Computed properties of NbCo4B2 (Cmmm)

The starting structure is a calculated one from the Alexandria database (agm003461655).

We optimised the atoms and lattice with plane-wave PBEsol in our DFT code, keeping the symmetry. We then ran the hybrid HSE06 (our DFT code), r2SCAN (GPAW) and BEEF-vdW (VASP) on the result.

Computing times, on virtual CPUs of a shared AMD EPYC server
Method | k-points | One run
PBEsol (our DFT code) | 12×12×12 | 2.4 min on 1 CPU
BEEF-vdW (VASP) | 12×12×12 | not given
r2SCAN (GPAW) | 12×12×12 | not given
HSE06 (our DFT code) | 10×10×10 | 64 s on 16 CPUs
One run is the wall time to compute the 7-atom cell from scratch, at fixed geometry with those k-points, plus any analysis of its bands, orbitals and charges, which differs between methods.

HSE06 tends to make a metal's bands too wide and its moments too large, so a GGA is often nearer to measurement. BEEF-vdW is a GGA with nonlocal correlation for dispersion forces, fitted with surface chemistry in mind. The density of states is a broadened average over interpolated bands, and can be 20% or more from the value at the Fermi level itself. The spins were started parallel.

The crystal is orthorhombic (Cmmm). Its primitive cell in extended XYZ format, in Å:
7
Lattice="1.6735 -5.997 0 1.6735 5.997 0 0 0 3.348" pbc="T T T"
B 1.674 -0.892 1.674
B 1.674 0.892 1.674
Co 1.674 -2.121 0
Co 1.674 2.121 0
Co 1.674 -3.877 1.674
Co 1.674 3.877 1.674
Nb 0 0 0

Property | Method and value
Formation energy (eV/atom) | PBEsol gives −0.383
Spin moment per atom (μB) | PBEsol gives 0.33, HSE06 gives 0.90, r2SCAN gives 0.76, BEEF-vdW gives 0.39
Volume per atom (Å³) | PBEsol gives 9.60
Density of states at E_F (states/eV per atom) | PBEsol gives 1.02, HSE06 gives 0.30, r2SCAN gives 0.58, BEEF-vdW gives 1.01

It has no band gap in PBEsol, and the states at the Fermi level are mainly Co d. It has none in HSE06 either.